Relaxed structures: Ca2ZnCdP2

In Ca2ZnCdP2, a fraction x of the P atoms was replaced by As. Every composition used one cell of 12 atoms with 4 of these sites, and the atoms and the lattice relaxed.

Ca2ZnCdP2 (P2/m), relaxed in HSE06 (VASP):
{"group": "P2/m", "cell": {"a": 6.805, "b": 4.138, "c": 9.976, "beta": 101.21}, "sites": [["Ca", "2m", 0.3037, 0, 0.1175], ["Ca", "2n", 0.3055, 0.5, 0.6238], ["Cd", "2m", 0.0718, 0, 0.3785], ["P", "2m", 0.2548, 0, 0.8282], ["P", "2n", 0.2703, 0.5, 0.3154], ["Zn", "2n", 0.0635, 0.5, 0.883]]}

Ca2ZnCdP2 (P2/m), relaxed in PBEsol (VASP):
{"group": "P2/m", "cell": {"a": 6.665, "b": 4.096, "c": 9.882, "beta": 101.2}, "sites": [["Ca", "2m", 0.2993, 0, 0.1166], ["Ca", "2n", 0.3013, 0.5, 0.6236], ["Cd", "2m", 0.0731, 0, 0.3797], ["P", "2m", 0.2538, 0, 0.8287], ["P", "2n", 0.2706, 0.5, 0.3149], ["Zn", "2n", 0.0625, 0.5, 0.8837]]}

Ca2ZnCdP2 (P2/m), relaxed in r2SCAN (VASP):
{"group": "P2/m", "cell": {"a": 6.743, "b": 4.138, "c": 9.985, "beta": 101.13}, "sites": [["Ca", "2m", 0.3015, 0, 0.1172], ["Ca", "2n", 0.3027, 0.5, 0.6245], ["Cd", "2m", 0.0736, 0, 0.3804], ["P", "2m", 0.252, 0, 0.8289], ["P", "2n", 0.27, 0.5, 0.315], ["Zn", "2n", 0.0627, 0.5, 0.8849]]}

Ca4Zn2Cd2AsP3 (Pm), relaxed in PBEsol (VASP):
{"group": "Pm", "cell": {"a": 6.688, "b": 4.129, "c": 9.94, "beta": 101.18}, "sites": [["As", "1a", 0.741, 0, 0.1703], ["Ca", "1a", 0.2905, 0, 0.1156], ["Ca", "1a", 0.6994, 0, 0.8794], ["Ca", "1b", 0.3017, 0.5, 0.6243], ["Ca", "1b", 0.6987, 0.5, 0.3803], ["Cd", "1a", 0.0775, 0, 0.3827], ["Cd", "1a", 0.9289, 0, 0.6211], ["P", "1a", 0.2538, 0, 0.8283], ["P", "1b", 0.2703, 0.5, 0.3155], ["P", "1b", 0.731, 0.5, 0.6849], ["Zn", "1b", 0.0645, 0.5, 0.8829], ["Zn", "1b", 0.9428, 0.5, 0.1148]]}

Ca4Zn2Cd2AsP3 (Pm), relaxed in r2SCAN (VASP):
{"group": "Pm", "cell": {"a": 6.767, "b": 4.17, "c": 10.037, "beta": 101.1}, "sites": [["As", "1a", 0.7433, 0, 0.1701], ["Ca", "1a", 0.2933, 0, 0.1163], ["Ca", "1a", 0.6969, 0, 0.8787], ["Ca", "1b", 0.303, 0.5, 0.625], ["Ca", "1b", 0.697, 0.5, 0.3791], ["Cd", "1a", 0.0777, 0, 0.3832], ["Cd", "1a", 0.9285, 0, 0.6203], ["P", "1a", 0.252, 0, 0.8283], ["P", "1b", 0.2697, 0.5, 0.3156], ["P", "1b", 0.7315, 0.5, 0.6848], ["Zn", "1b", 0.0653, 0.5, 0.8847], ["Zn", "1b", 0.9418, 0.5, 0.1138]]}

Ca2ZnCdAsP (Pm), relaxed in PBEsol (VASP):
{"group": "Pm", "cell": {"a": 6.719, "b": 4.162, "c": 9.996, "beta": 101.1}, "sites": [["As", "1a", 0.7429, 0, 0.171], ["As", "1b", 0.7248, 0.5, 0.6822], ["Ca", "1a", 0.2916, 0, 0.1161], ["Ca", "1a", 0.7, 0, 0.8824], ["Ca", "1b", 0.2922, 0.5, 0.6234], ["Ca", "1b", 0.6977, 0.5, 0.3767], ["Cd", "1a", 0.0795, 0, 0.3816], ["Cd", "1a", 0.9341, 0, 0.6197], ["P", "1a", 0.2533, 0, 0.8296], ["P", "1b", 0.2693, 0.5, 0.3142], ["Zn", "1b", 0.0693, 0.5, 0.887], ["Zn", "1b", 0.9454, 0.5, 0.1159]]}

Ca2ZnCdAsP (Pm), relaxed in r2SCAN (VASP):
{"group": "Pm", "cell": {"a": 6.804, "b": 4.2, "c": 10.086, "beta": 101.04}, "sites": [["As", "1a", 0.7453, 0, 0.1708], ["As", "1b", 0.7254, 0.5, 0.6822], ["Ca", "1a", 0.2949, 0, 0.1168], ["Ca", "1a", 0.6966, 0, 0.8816], ["Ca", "1b", 0.294, 0.5, 0.6243], ["Ca", "1b", 0.6954, 0.5, 0.3755], ["Cd", "1a", 0.0795, 0, 0.3823], ["Cd", "1a", 0.9334, 0, 0.6192], ["P", "1a", 0.2514, 0, 0.8297], ["P", "1b", 0.2686, 0.5, 0.3141], ["Zn", "1b", 0.0692, 0.5, 0.8884], ["Zn", "1b", 0.9464, 0.5, 0.1151]]}

Ca4Zn2Cd2As3P (Pm), relaxed in PBEsol (VASP):
{"group": "Pm", "cell": {"a": 6.745, "b": 4.197, "c": 10.049, "beta": 101.0}, "sites": [["As", "1a", 0.7433, 0, 0.1698], ["As", "1b", 0.2763, 0.5, 0.317], ["As", "1b", 0.7254, 0.5, 0.6833], ["Ca", "1a", 0.2898, 0, 0.1129], ["Ca", "1a", 0.6983, 0, 0.8817], ["Ca", "1b", 0.2924, 0.5, 0.6266], ["Ca", "1b", 0.7089, 0.5, 0.3778], ["Cd", "1a", 0.0748, 0, 0.3833], ["Cd", "1a", 0.9322, 0, 0.6211], ["P", "1a", 0.2516, 0, 0.8288], ["Zn", "1b", 0.0663, 0.5, 0.8859], ["Zn", "1b", 0.9406, 0.5, 0.1117]]}

Ca4Zn2Cd2As3P (Pm), relaxed in r2SCAN (VASP):
{"group": "Pm", "cell": {"a": 6.834, "b": 4.232, "c": 10.136, "beta": 100.95}, "sites": [["As", "1a", 0.7455, 0, 0.1696], ["As", "1b", 0.2747, 0.5, 0.3172], ["As", "1b", 0.7266, 0.5, 0.6838], ["Ca", "1a", 0.2933, 0, 0.1141], ["Ca", "1a", 0.6949, 0, 0.881], ["Ca", "1b", 0.2951, 0.5, 0.6272], ["Ca", "1b", 0.7056, 0.5, 0.3769], ["Cd", "1a", 0.0743, 0, 0.3838], ["Cd", "1a", 0.9319, 0, 0.6207], ["P", "1a", 0.2506, 0, 0.8289], ["Zn", "1b", 0.067, 0.5, 0.8866], ["Zn", "1b", 0.9404, 0.5, 0.1101]]}

Ca2ZnCdAs2 (P2/m), relaxed in PBEsol (VASP):
{"group": "P2/m", "cell": {"a": 6.755, "b": 4.234, "c": 10.112, "beta": 100.97}, "sites": [["As", "2m", 0.2567, 0, 0.8299], ["As", "2n", 0.2744, 0.5, 0.3173], ["Ca", "2m", 0.2907, 0, 0.1171], ["Ca", "2n", 0.2915, 0.5, 0.6229], ["Cd", "2m", 0.0729, 0, 0.3825], ["Zn", "2n", 0.0616, 0.5, 0.8875]]}

Ca2ZnCdAs2 (P2/m), relaxed in r2SCAN (VASP):
{"group": "P2/m", "cell": {"a": 6.851, "b": 4.265, "c": 10.194, "beta": 100.93}, "sites": [["As", "2m", 0.2545, 0, 0.83], ["As", "2n", 0.2735, 0.5, 0.3172], ["Ca", "2m", 0.2951, 0, 0.118], ["Ca", "2n", 0.2946, 0.5, 0.6239], ["Cd", "2m", 0.0727, 0, 0.3828], ["Zn", "2n", 0.0609, 0.5, 0.8884]]}
